Relaxed structures: SiC

Biaxial strain was applied to SiC in the (11-20) plane. Positive strain is tensile. The atoms and the rest of the lattice relaxed, so that the only stress is the imposed one.

SiC (P3m1), -2% biaxial strain in the (11-20) plane, relaxed in PBEsol:
{"group": "Cm", "cell": {"a": 5.226, "b": 3.102, "c": 12.341, "beta": 90.0}, "sites": [["C", "2a", 0.0016, 0, 0.55], ["C", "2a", 0.166, 0.5, 0.3503], ["C", "2a", 0.3305, 0, 0.1504], ["C", "2a", 0.3369, 0, 0.7505], ["C", "2a", 0.4949, 0.5, 0.9508], ["Si", "2a", 0.0003, 0, 0.7998], ["Si", "2a", 0.0019, 0, 0.3993], ["Si", "2a", 0.1664, 0.5, 0.1996], ["Si", "2a", 0.3309, 0, 0.9998], ["Si", "2a", 0.3374, 0, 0.5995]]}

SiC (P3m1), -1% biaxial strain in the (11-20) plane, relaxed in PBEsol:
{"group": "Cm", "cell": {"a": 5.279, "b": 3.09, "c": 12.467, "beta": 90.0}, "sites": [["C", "2a", 0.0007, 0, 0.5498], ["C", "2a", 0.1664, 0.5, 0.3501], ["C", "2a", 0.3321, 0, 0.1503], ["C", "2a", 0.335, 0, 0.7503], ["C", "2a", 0.4977, 0.5, 0.9507], ["Si", "2a", 0.0001, 0, 0.8], ["Si", "2a", 0.0008, 0, 0.3995], ["Si", "2a", 0.1665, 0.5, 0.1998], ["Si", "2a", 0.3322, 0, 0], ["Si", "2a", 0.3352, 0, 0.5996]]}

SiC (P3m1), +1% biaxial strain in the (11-20) plane, relaxed in PBEsol:
{"group": "Cm", "cell": {"a": 5.386, "b": 3.069, "c": 12.719, "beta": 90.0}, "sites": [["C", "2a", 0.0006, 0, 0.4505], ["C", "2a", 0.1656, 0.5, 0.85], ["C", "2a", 0.1681, 0.5, 0.25], ["C", "2a", 0.3331, 0, 0.6502], ["C", "2a", 0.4981, 0.5, 0.0496], ["Si", "2a", 0.0001, 0, 0.1998], ["Si", "2a", 0.0007, 0, 0.6002], ["Si", "2a", 0.1658, 0.5, 0.9997], ["Si", "2a", 0.1682, 0.5, 0.4001], ["Si", "2a", 0.3332, 0, 0.8]]}

SiC (P3m1), +2% biaxial strain in the (11-20) plane, relaxed in PBEsol:
{"group": "Cm", "cell": {"a": 5.439, "b": 3.061, "c": 12.845, "beta": 90.0}, "sites": [["C", "2a", 0.001, 0, 0.4506], ["C", "2a", 0.1647, 0.5, 0.8501], ["C", "2a", 0.1693, 0.5, 0.2501], ["C", "2a", 0.3328, 0, 0.6503], ["C", "2a", 0.4966, 0.5, 0.0497], ["Si", "2a", 0.0002, 0, 0.1997], ["Si", "2a", 0.0012, 0, 0.6001], ["Si", "2a", 0.1651, 0.5, 0.9996], ["Si", "2a", 0.1693, 0.5, 0.4], ["Si", "2a", 0.3331, 0, 0.7999]]}

SiC (P3m1), +2% biaxial strain in the (11-20) plane, other dimensions held, relaxed in PBEsol:
{"group": "Cm", "cell": {"a": 5.439, "b": 3.079, "c": 12.845, "beta": 90.0}, "sites": [["C", "2a", 0.0008, 0, 0.4505], ["C", "2a", 0.1652, 0.5, 0.85], ["C", "2a", 0.1687, 0.5, 0.25], ["C", "2a", 0.333, 0, 0.6502], ["C", "2a", 0.4974, 0.5, 0.0497], ["Si", "2a", 0.0002, 0, 0.1997], ["Si", "2a", 0.0009, 0, 0.6002], ["Si", "2a", 0.1654, 0.5, 0.9996], ["Si", "2a", 0.1687, 0.5, 0.4001], ["Si", "2a", 0.3332, 0, 0.7999]]}
